Magnetic moments of Dy3Co8Sn4 (P63mc)

The starting structure is Materials Project mp-1213577.

Method
VASP relaxed the atoms and the lattice in PBE, with PBE PAW potentials (Co, Sn_d, Dy_3), a 520 eV cutoff, Gaussian smearing of 0.1 eV and 4×4×4 k-points along the computed cell's own vectors. The spins are collinear and spin–orbit coupling is left out, so no moment has an orbital part. An atom's moment is the part within a sphere round it, so the atoms' moments needn't add up to the cell's. In a test, such moments on V to Ni lay typically 0.2 to 0.4 μB from measured ordered moments.

Computing times, on virtual CPUs of a shared server
Method | k-points | Work | Runs | Total CPU time
PBE (VASP) | 4×4×4 | 1 cell of 30 atoms, relaxed | 4 | 9.7 h
A total includes any relaxation, mostly from another method's geometry, and further runs for band edges, spin states, other properties or references, whose cells and meshes can differ.

The 4f electrons of Dy are frozen in the core, as in Dy³⁺, so no computed moment includes theirs. By Hund's rules the free ion has 10 μB, from spin and orbit together, and a crystal's field can lower that. The PBE formation energy is against the pure elements, each relaxed by the same method, and has no fitted corrections. In a test on known compounds, such values lay typically 0.05 eV per atom from measured enthalpies, and over 0.18 in one case of ten. It doesn't show whether the crystal is stable against other compounds.

Results
Property | Method and value
Net spin moment of the 30-atom cell, without the 4f electrons of Dy | PBE gives 14.48 μB
Formation energy | PBE gives −0.304 eV/atom
Volume | PBE gives 17.00 Å³ per atom

In PBE the state given has antiparallel spins that don't cancel, and no gap or one of under 0.1 eV. Its spins started with sizes of 2.5 μB on Co. The crystal was first relaxed from a start with parallel spins, and two other patterns of signs were then tried at that geometry. Both ended with much the same moments as the first. An order that wasn't tried may lie lower. The relaxation kept the symmetry of the atoms and their starting spins. Any distortions of under 0.02 Å were then averaged out. The crystal started in the space group Cm and ended in P63mc.

Structure
The crystal is hexagonal, P63mc (No. 186), with a = 8.898 Å, c = 7.438 Å. These and the sites are of the conventional cell, and the computed one has 30 atoms.

Element | Site | Position | Spin moment in PBE, without the 4f electrons of Dy (μB)
Co | 2b | 1/3, 2/3, 0.0693 | −0.35
Co | 6c | 0.1954, 0.0977, 0.2608 | 1.24
Co | 6c | 0.1591, 0.3181, 0.4535 | 1.03
Co | 2a | 0, 0, 0.0061 | 1.35
Sn | 2b | 1/3, 2/3, 0.4489 | −0.02
Sn | 6c | 0.1714, 0.3428, 0.0812 | −0.02
Dy | 6c | 0.5297, 0.0595, 0.2848 | −0.10